Relaxed structures: MnSnSe3

A uniaxial stress strained MnSnSe3 along [0001]. Positive strain is tensile. Indices refer to the conventional cell of the ordered crystal (R3). The atoms and the rest of the lattice relaxed, so that the only stress is the imposed one.

MnSnSe3 (R3), -2% uniaxial strain along [0001], spin-polarized, relaxed in PBE (VASP):
{"group": "R3", "cell": {"a": 6.802, "c": 18.335}, "sites": [["Mn", "3a", 0, 0, 0.4945], ["Mn", "3a", 0, 0, 0.6706], ["Se", "9b", 0.0217, 0.7212, 0.5865], ["Se", "9b", 0.036, 0.3469, 0.4159], ["Sn", "3a", 0, 0, 0.0105], ["Sn", "3a", 0, 0, 0.3171]]}

MnSnSe3 (R3), -1% uniaxial strain along [0001], spin-polarized, relaxed in PBE (VASP):
{"group": "R3", "cell": {"a": 6.789, "c": 18.522}, "sites": [["Mn", "3a", 0, 0, 0.3296], ["Mn", "3a", 0, 0, 0.5051], ["Se", "9b", 0.0126, 0.3697, 0.918], ["Se", "9b", 0.0551, 0.689, 0.0797], ["Sn", "3a", 0, 0, 0.6826], ["Sn", "3a", 0, 0, 0.9894]]}

MnSnSe3 (R3), +1% uniaxial strain along [0001], spin-polarized, relaxed in PBE (VASP):
{"group": "R3", "cell": {"a": 6.764, "c": 18.896}, "sites": [["Mn", "3a", 0, 0, 0.4954], ["Mn", "3a", 0, 0, 0.6702], ["Se", "9b", 0.023, 0.7228, 0.5878], ["Se", "9b", 0.0369, 0.3445, 0.4142], ["Sn", "3a", 0, 0, 0.0105], ["Sn", "3a", 0, 0, 0.3181]]}

MnSnSe3 (R3), +2% uniaxial strain along [0001], spin-polarized, relaxed in PBE (VASP):
{"group": "R3", "cell": {"a": 6.753, "c": 19.083}, "sites": [["Mn", "3a", 0, 0, 0.4955], ["Mn", "3a", 0, 0, 0.6702], ["Se", "9b", 0.0232, 0.7234, 0.5882], ["Se", "9b", 0.0372, 0.3439, 0.4136], ["Sn", "3a", 0, 0, 0.0105], ["Sn", "3a", 0, 0, 0.3184]]}

MnSnSe3 (R3), +2% uniaxial strain along [0001], other dimensions held, spin-polarized, relaxed in PBE (VASP):
{"group": "R3", "cell": {"a": 6.776, "c": 19.083}, "sites": [["Mn", "3a", 0, 0, 0.4956], ["Mn", "3a", 0, 0, 0.6704], ["Se", "9b", 0.0229, 0.7242, 0.5884], ["Se", "9b", 0.0369, 0.3433, 0.4134], ["Sn", "3a", 0, 0, 0.0102], ["Sn", "3a", 0, 0, 0.3183]]}
